Computed properties of ZnSiPBi (I212121)

This crystal was built from ZnSiPAs (I212121) by replacing As by Bi.

How was it computed?
We optimised the atoms and lattice with plane-wave HSE06 in our DFT code, keeping the symmetry. For comparison we relaxed it with r2SCAN (our DFT code) and the machine-learned potential PET-OMat-S+D3(BJ).

Computing times, on virtual CPUs of a shared AMD EPYC server
Method | k-points | One run
HSE06 (our DFT code) | 6×6×6 | 1.7 min on 4 CPUs
HSE06 (VASP) | 3×3×3 | not given
r2SCAN (our DFT code) | 6×6×6 | 2 min on 1 CPU
rSCAN (VASP) | 6×6×6 | not given
ωB97X (VASP) | 3×3×3 | not given
PET-OMat-S+D3(BJ) | n/a | under 1 s on 1 CPU
One run is the wall time to compute the 8-atom cell from scratch, at fixed geometry with those k-points, plus any analysis of its bands, orbitals and charges, which differs between methods. Semilocal runs correct the energies, forces and stresses of HSE06 (VASP) for a coarse k-mesh, and a single run's time leaves them out.

Spin-orbit coupling is left out of the properties listed below, though the crystal holds Bi. The formation energy's elemental references include orthorhombic P.

Where are the atoms?
The crystal is orthorhombic, I212121 (No. 24), with a = 5.679 Å, b = 5.888 Å, c = 11.568 Å. Its sites are Si 4c (0, 1/4, 0.1116); P 4b (1/4, 0.470, 0); Zn 4c (0, 1/4, 0.5961); Bi 4a (0.261, 0, 1/4).

What does the calculation predict?
Band gap (eV): HSE06 gives 0.54, r2SCAN gives 0.23
Formation energy (eV/atom): HSE06 gives 0.001, r2SCAN gives 0.009, PET-OMat-S+D3(BJ) gives 0.097
Volume per atom (Å³): HSE06 gives 24.18, r2SCAN gives 24.08, PET-OMat-S+D3(BJ) gives 23.87
Bulk modulus (GPa): PET-OMat-S+D3(BJ) gives 62
Shear modulus (GPa): PET-OMat-S+D3(BJ) gives 26
Debye temperature from elasticity (K): PET-OMat-S+D3(BJ) gives 246

In HSE06 the gap is direct; the conduction edge is mainly P s and Zn s. ωB97X typically makes a semiconductor's gap 4.2 eV too wide. The hybrid ωB97X in the program VASP disagrees on the band gap, giving 4.48 eV. mBEEF in the program VASP has no result, as its relaxation didn't settle in 14 steps.

What is known of its stability?
At 0 K, PBEsol in our DFT code finds no imaginary vibration at the zone centre.